Relaxed structures: ScFeC2

In ScFeC2, one Fe atom in 8 was replaced by Ni or Mo. All runs used one cell of 32 atoms, in which the atoms and the lattice relaxed.

ScFeC2 (P4/nmm), spin-polarized, relaxed in PBEsol:
{"group": "P4/nmm", "origin": 2, "cell": {"a": 3.309, "c": 7.24}, "sites": [["C", "2c", 0.25, 0.25, 0.6488], ["C", "2c", 0.25, 0.25, 0.8446], ["Fe", "2a", 0.25, 0.75, 0], ["Sc", "2c", 0.25, 0.25, 0.347]]}

Ni substituting for Fe in ScFeC2 (P4/nmm), 1 in 8, spin-polarized, relaxed in PBEsol:
{"group": "I-4m2", "cell": {"a": 6.632, "c": 14.421}, "sites": [["C", "8i", 0, 0.2487, 0.1749], ["C", "8i", 0, 0.2494, 0.6757], ["C", "8i", 0, 0.2543, 0.5773], ["C", "8i", 0, 0.2589, 0.0769], ["Fe", "2b", 0, 0, 0.5], ["Fe", "4f", 0, 0.5, 0.5013], ["Fe", "8g", 0.2499, 0.2499, 0.5], ["Ni", "2a", 0, 0, 0], ["Sc", "8i", 0, 0.2502, 0.327], ["Sc", "8i", 0, 0.2513, 0.8264]]}

Mo substituting for Fe in ScFeC2 (P4/nmm), 1 in 8, spin-polarized, relaxed in PBEsol:
{"group": "I-4m2", "cell": {"a": 6.67, "c": 14.57}, "sites": [["C", "8i", 0, 0.2491, 0.675], ["C", "8i", 0, 0.2515, 0.1768], ["C", "8i", 0, 0.2534, 0.5774], ["C", "8i", 0, 0.2766, 0.0809], ["Fe", "2b", 0, 0, 0.5], ["Fe", "4f", 0, 0.5, 0.501], ["Fe", "8g", 0.2478, 0.2478, 0.5], ["Mo", "2a", 0, 0, 0], ["Sc", "8i", 0, 0.2486, 0.327], ["Sc", "8i", 0, 0.2528, 0.8242]]}
